Magnetic moments of BiNiTiO5 (P-1)

The starting structure is that of MnBiVO5 (P-1), with Mn replaced by Ni, and V replaced by Ti.

Method
VASP relaxed the atoms and the lattice in PBE+U, with PBE PAW potentials (O, Ti_pv, Ni_pv, Bi), a 520 eV cutoff, Gaussian smearing of 0.05 eV, U = 6.2 eV on Ni d and 5×4×4 k-points along the computed cell's own vectors. r2SCAN was run once at that geometry, with no U, from the same starting spins. The spins are collinear and spin–orbit coupling is left out, so no moment has an orbital part. An atom's moment is the part within a sphere round it, so the atoms' moments needn't add up to the cell's. In a test, such moments on V to Ni lay typically 0.2 to 0.4 μB from measured ordered moments. In a test, a search of spin orders like the one below ended with antiparallel spins for three in four known antiferromagnets, and with parallel ones for seven in eight ferromagnets.

Computing times, on virtual CPUs of a shared Intel Xeon server
Method | k-points | Work | Runs | Total CPU time
PBE+U (VASP) | 5×4×4 | 1 cell of 16 atoms, relaxed | 15 | 16 h
r2SCAN (VASP) | 5×4×4 | 1 cell of 16 atoms, fixed geometry | 1 | 49 min
A total includes any relaxation, mostly from another method's geometry, and further runs for band edges, spin states, other properties or references, whose cells and meshes can differ.

The PBE+U formation energy is against the pure elements, each relaxed by the same method but with no U on Ni. It includes the fitted corrections of Wang et al. (2021) that the Materials Project uses: −0.687 eV for each O and −2.541 eV for each Ni. In a test on known compounds, such values lay typically 0.05 eV per atom from measured enthalpies, and over 0.18 in one case of ten. It doesn't show whether the crystal is stable against other compounds.

Results
Net spin moment of the 16-atom cell: PBE+U gives 2.00 μB, r2SCAN gives 2.00 μB
Formation energy: PBE+U gives −2.065 eV/atom
Volume: PBE+U gives 13.97 Å³ per atom

In PBE+U the state given has parallel spins, and a gap at the computed k-points. Its spins started with sizes of 0.6 μB on Ti and 1 μB on Ni. The crystal was first relaxed from a start with parallel spins, and one other pattern of signs was then tried at that geometry. The first state is the one given. The other had antiparallel spins that cancel, and lay 28 meV per atom of Ni above it. An order that wasn't tried may lie lower. The same was done from high starting moments on Ni, which ended 42 meV per atom higher, with up to 2.1 μB on Ni. The relaxation kept the symmetry of the atoms and their starting spins. Any distortions of under 0.02 Å were then averaged out.

Structure
The crystal is triclinic (P-1). Its 16-atom cell in JSON:
{"lattice_angstrom": [[5.2069, 0.0349, 0.1665], [-0.7534, 6.9373, -0.2251], [-1.8805, -2.8457, 6.2068]], "species": ["O", "O", "O", "O", "O", "O", "O", "O", "O", "O", "Ti", "Ti", "Ni", "Ni", "Bi", "Bi"], "fractional": [[0.2424, 0.6493, 0.245], [0.7576, 0.3507, 0.755], [0.4287, 0.0865, 0.2842], [0.5713, 0.9135, 0.7158], [0.6213, 0.7296, 0.0174], [0.3787, 0.2704, 0.9826], [0.7199, 0.5041, 0.4538], [0.2801, 0.4959, 0.5462], [0.9431, 0.2388, 0.148], [0.0569, 0.7612, 0.852], [0.6737, 0.2058, 0.9084], [0.3263, 0.7942, 0.0916], [0.3299, 0.373, 0.2604], [0.6701, 0.627, 0.7396], [0.1317, 0.7849, 0.5516], [0.8683, 0.2151, 0.4484]]}

Spin moments in μB, in the same order of atoms:
PBE+U: 0.00 0.00 0.01 0.01 −0.10 −0.10 −0.19 −0.19 −0.08 −0.08 0.04 0.04 1.37 1.37 0.01 0.01
r2SCAN: 0.06 0.06 0.04 0.04 −0.04 −0.04 −0.07 −0.07 0.00 0.00 0.04 0.04 0.97 0.97 0.01 0.01